Relaxed structures: NbFe2

In NbFe2, one Fe atom in 16 was replaced by Cu, Zn or Mo. All runs used one cell of 24 atoms, in which the atoms and the lattice relaxed.

NbFe2 (Fd-3m), spin-polarized, relaxed in PBEsol:
{"group": "Fd-3m", "origin": 2, "cell": {"a": 6.689}, "sites": [["Fe", "16c", 0, 0, 0], ["Nb", "8b", 0.125, 0.125, 0.625]]}

Cu substituting for Fe in NbFe2 (Fd-3m), 1 in 16, spin-polarized, relaxed in PBEsol:
{"group": "R-3m", "cell": {"a": 9.456, "c": 11.674}, "sites": [["Cu", "3a", 0, 0, 0], ["Fe", "9e", 0, 0.5, 0], ["Fe", "18g", 0, 0.2501, 0.5], ["Fe", "18h", 0.0837, 0.1674, 0.1694], ["Nb", "6c", 0, 0, 0.3761], ["Nb", "18h", 0.0002, 0.5001, 0.6244]]}

Cu substituting for Fe in NbFe2 (Fd-3m), 1 in 16, spin-polarized, relaxed in r2SCAN (doubtful):
{"group": "R-3m", "cell": {"a": 9.711, "c": 11.992}, "sites": [["Cu", "3a", 0, 0, 0], ["Fe", "9e", 0, 0.5, 0], ["Fe", "18g", 0, 0.2501, 0.5], ["Fe", "18h", 0.0834, 0.1669, 0.1688], ["Nb", "6c", 0, 0, 0.3757], ["Nb", "18h", 0.0012, 0.5006, 0.3745]]}

Zn substituting for Fe in NbFe2 (Fd-3m), 1 in 16, spin-polarized, relaxed in PBEsol:
{"group": "R-3m", "cell": {"a": 9.483, "c": 11.67}, "sites": [["Fe", "9e", 0, 0.5, 0], ["Fe", "18g", 0, 0.25, 0.5], ["Fe", "18h", 0.0842, 0.1683, 0.1701], ["Nb", "6c", 0, 0, 0.3764], ["Nb", "18h", 0.0019, 0.5009, 0.3754], ["Zn", "3a", 0, 0, 0]]}

Zn substituting for Fe in NbFe2 (Fd-3m), 1 in 16, spin-polarized, relaxed in r2SCAN (doubtful):
{"group": "R-3m", "cell": {"a": 9.723, "c": 12.007}, "sites": [["Fe", "9e", 0, 0.5, 0], ["Fe", "18g", 0, 0.2498, 0.5], ["Fe", "18h", 0.0839, 0.1678, 0.1696], ["Nb", "6c", 0, 0, 0.3761], ["Nb", "18h", 0.0026, 0.5013, 0.375], ["Zn", "3a", 0, 0, 0]]}

Mo substituting for Fe in NbFe2 (Fd-3m), 1 in 16, spin-polarized, relaxed in PBEsol:
{"group": "R-3m", "cell": {"a": 9.548, "c": 11.62}, "sites": [["Fe", "9e", 0, 0.5, 0], ["Fe", "18g", 0, 0.2498, 0.5], ["Fe", "18h", 0.0853, 0.1707, 0.1687], ["Mo", "3a", 0, 0, 0], ["Nb", "6c", 0, 0, 0.376], ["Nb", "18h", 0.0076, 0.5038, 0.3746]]}

Mo substituting for Fe in NbFe2 (Fd-3m), 1 in 16, spin-polarized, relaxed in r2SCAN (doubtful):
{"group": "R-3m", "cell": {"a": 9.786, "c": 12.071}, "sites": [["Fe", "9e", 0, 0.5, 0], ["Fe", "18g", 0, 0.2497, 0.5], ["Fe", "18h", 0.084, 0.168, 0.1701], ["Mo", "3a", 0, 0, 0], ["Nb", "6c", 0, 0, 0.3755], ["Nb", "18h", 0.0028, 0.5014, 0.3746]]}
